Relaxed structures: ThFe2Si2

A uniaxial stress strained ThFe2Si2 along [100]. Positive strain is tensile. Indices refer to the conventional cell of the ordered crystal (I4/mmm). The atoms and the rest of the lattice relaxed, so that the only stress is the imposed one.

ThFe2Si2 (I4/mmm), relaxed in r2SCAN:
{"group": "I4/mmm", "cell": {"a": 4.033, "c": 9.565}, "sites": [["Fe", "4d", 0, 0.5, 0.25], ["Si", "4e", 0, 0, 0.3595], ["Th", "2a", 0, 0, 0]]}

ThFe2Si2 (I4/mmm), -1.2% uniaxial strain along [100], relaxed in r2SCAN:
{"group": "Immm", "cell": {"a": 3.984, "b": 4.049, "c": 9.598}, "sites": [["Fe", "4j", 0, 0.5, 0.2517], ["Si", "4i", 0, 0, 0.3596], ["Th", "2a", 0, 0, 0]]}

ThFe2Si2 (I4/mmm), -1.2% uniaxial strain along [100], relaxed in PBEsol:
{"group": "Immm", "cell": {"a": 3.953, "b": 4.021, "c": 9.543}, "sites": [["Fe", "4j", 0, 0.5, 0.2521], ["Si", "4i", 0, 0, 0.362], ["Th", "2a", 0, 0, 0]]}

ThFe2Si2 (I4/mmm), -2.4% uniaxial strain along [100], relaxed in r2SCAN:
{"group": "Immm", "cell": {"a": 3.936, "b": 4.066, "c": 9.634}, "sites": [["Fe", "4j", 0, 0.5, 0.2535], ["Si", "4i", 0, 0, 0.3597], ["Th", "2a", 0, 0, 0]]}

ThFe2Si2 (I4/mmm), -2.4% uniaxial strain along [100], relaxed in PBEsol:
{"group": "Immm", "cell": {"a": 3.905, "b": 4.041, "c": 9.575}, "sites": [["Fe", "4j", 0, 0.5, 0.2541], ["Si", "4i", 0, 0, 0.3622], ["Th", "2a", 0, 0, 0]]}

ThFe2Si2 (I4/mmm), -3.6% uniaxial strain along [100], relaxed in r2SCAN:
{"group": "Immm", "cell": {"a": 3.887, "b": 4.082, "c": 9.671}, "sites": [["Fe", "4j", 0, 0.5, 0.2553], ["Si", "4i", 0, 0, 0.36], ["Th", "2a", 0, 0, 0]]}

ThFe2Si2 (I4/mmm), -3.6% uniaxial strain along [100], relaxed in PBEsol:
{"group": "Immm", "cell": {"a": 3.857, "b": 4.06, "c": 9.61}, "sites": [["Fe", "4j", 0, 0.5, 0.2561], ["Si", "4i", 0, 0, 0.3625], ["Th", "2a", 0, 0, 0]]}

ThFe2Si2 (I4/mmm), -3.6% uniaxial strain along [100], other dimensions held, relaxed in r2SCAN:
{"group": "Immm", "cell": {"a": 3.887, "b": 4.032, "c": 9.566}, "sites": [["Fe", "4j", 0, 0.5, 0.2541], ["Si", "4i", 0, 0, 0.3609], ["Th", "2a", 0, 0, 0]]}

ThFe2Si2 (I4/mmm), -3.6% uniaxial strain along [100], other dimensions held, relaxed in PBEsol:
{"group": "Immm", "cell": {"a": 3.857, "b": 4.001, "c": 9.514}, "sites": [["Fe", "4j", 0, 0.5, 0.2546], ["Si", "4i", 0, 0, 0.3633], ["Th", "2a", 0, 0, 0]]}
